Relaxed structures: KMgBi

In KMgBi, every Mg atom was replaced by Ca or Zn. Each began in the structure of KMgBi, and the atoms and the lattice relaxed within its symmetry.

KMgBi (P4/nmm), relaxed in WC (GPAW):
{"group": "P4/nmm", "origin": 2, "cell": {"a": 4.871, "c": 8.38}, "sites": [["Bi", "2c", 0.25, 0.25, 0.7933], ["K", "2c", 0.25, 0.25, 0.3488], ["Mg", "2a", 0.25, 0.75, 0]]}

KCaBi (P4/nmm), relaxed in PBEsol (VASP):
{"group": "P4/nmm", "origin": 2, "cell": {"a": 5.339, "c": 8.364}, "sites": [["Bi", "2c", 0.25, 0.25, 0.7905], ["Ca", "2a", 0.25, 0.75, 0], ["K", "2c", 0.25, 0.25, 0.3643]]}

KCaBi (P4/nmm), relaxed in WC (GPAW):
{"group": "P4/nmm", "origin": 2, "cell": {"a": 5.347, "c": 8.38}, "sites": [["Bi", "2c", 0.25, 0.25, 0.7912], ["Ca", "2a", 0.25, 0.75, 0], ["K", "2c", 0.25, 0.25, 0.3653]]}

KCaBi (P4/nmm), relaxed in optB88-vdW (CP2K):
{"group": "P4/nmm", "origin": 2, "cell": {"a": 5.364, "c": 8.503}, "sites": [["Bi", "2c", 0.25, 0.25, 0.7866], ["Ca", "2a", 0.25, 0.75, 0], ["K", "2c", 0.25, 0.25, 0.3635]]}

KZnBi (P4/nmm), relaxed in WC (GPAW):
{"group": "P4/nmm", "origin": 2, "cell": {"a": 4.72, "c": 8.092}, "sites": [["Bi", "2c", 0.25, 0.25, 0.8022], ["K", "2c", 0.25, 0.25, 0.3305], ["Zn", "2a", 0.25, 0.75, 0]]}

KZnBi (P4/nmm), relaxed in optB88-vdW (CP2K):
{"group": "P4/nmm", "origin": 2, "cell": {"a": 4.867, "c": 8.047}, "sites": [["Bi", "2c", 0.25, 0.25, 0.7943], ["K", "2c", 0.25, 0.25, 0.328], ["Zn", "2a", 0.25, 0.75, 0]]}
